Relaxed structures: CuSe

The outermost plane of Se on both faces of a (110) film of CuSe was replaced by O or Te. The film has 8 atoms in its cell. They relaxed, at the in-plane lattice that an earlier step gave it.

A (110) film of CuSe, about 8 Å thick, relaxed in PBEsol (VASP):
8
Lattice="5.4004 0 0 0 3.8187 0 0 0 18.7356" pbc="T T F"
Se 2.761 1.909 6.305
Cu 3.669 0 7.143
Cu 1.536 1.909 8.267
Se 0.134 0 8.468
Se 2.834 1.909 10.267
Cu 4.236 0 10.468
Cu 0.969 1.909 11.592
Se 0.061 0 12.431

A (110) film of CuSe, about 8 Å thick, relaxed in r2SCAN (our DFT code):
8
Lattice="5.4004 0 0 0 3.8187 0 0 0 18.7356" pbc="T T F"
Se 2.736 1.909 6.274
Cu 3.757 0 6.983
Cu 1.509 1.909 8.25
Se 0.098 0 8.467
Se 2.798 1.909 10.269
Cu 4.21 0 10.486
Cu 1.057 1.909 11.753
Se 0.036 0 12.462

A (110) film of CuSe, about 8 Å thick, with O for the outermost Se, relaxed in PBEsol (VASP):
8
Lattice="5.4004 0 0 0 3.8187 0 0 0 19.1019" pbc="T T F"
O 3.047 1.909 7.268
Cu 3.383 0 7.453
Se 0.1 0 8.545
Cu 1.572 1.909 8.454
Cu 4.272 0 10.648
Se 2.8 1.909 10.557
Cu 0.682 1.909 11.649
O 0.346 0 11.834

A (110) film of CuSe, about 8 Å thick, with O for the outermost Se, relaxed in r2SCAN (our DFT code):
8
Lattice="5.4004 0 0 0 3.8187 0 0 0 19.1019" pbc="T T F"
O 3.039 1.909 7.244
Cu 3.389 0 7.394
Cu 1.577 1.909 8.45
Se 0.095 0 8.523
Se 2.795 1.909 10.579
Cu 4.277 0 10.652
Cu 0.689 1.909 11.708
O 0.339 0 11.857

A (110) film of CuSe, about 8 Å thick, with Te for the outermost Se, relaxed in PBEsol (VASP):
8
Lattice="5.4004 0 0 0 3.8187 0 0 0 19.1019" pbc="T T F"
Te 3.024 1.909 6.476
Cu 3.294 0 8.119
Cu 1.587 1.909 8.543
Se 0.196 0 8.552
Se 2.896 1.909 10.55
Cu 4.287 0 10.559
Cu 0.594 1.909 10.983
Te 0.324 0 12.626

A (110) film of CuSe, about 8 Å thick, with Te for the outermost Se, relaxed in r2SCAN (our DFT code):
8
Lattice="5.4004 0 0 0 3.8187 0 0 0 19.1019" pbc="T T F"
Te 2.821 1.909 6.25
Cu 3.445 0 7.756
Cu 1.619 1.909 8.479
Se 0.215 0 8.624
Se 2.915 1.909 10.478
Cu 4.32 0 10.623
Cu 0.745 1.909 11.346
Te 0.121 0 12.851

A (110) film of CuSe, about 8 Å thick, with Te for the outermost Se, relaxed in LDA (SIESTA):
8
Lattice="5.4004 0 0 0 3.8187 0 0 0 19.1019" pbc="T T F"
Te 3.19 1.909 6.58
Cu 3.165 0 8.318
Se 0.163 0 8.434
Cu 1.582 1.909 8.563
Cu 4.283 0 10.539
Se 2.863 1.909 10.668
Cu 0.465 1.909 10.784
Te 0.49 0 12.521
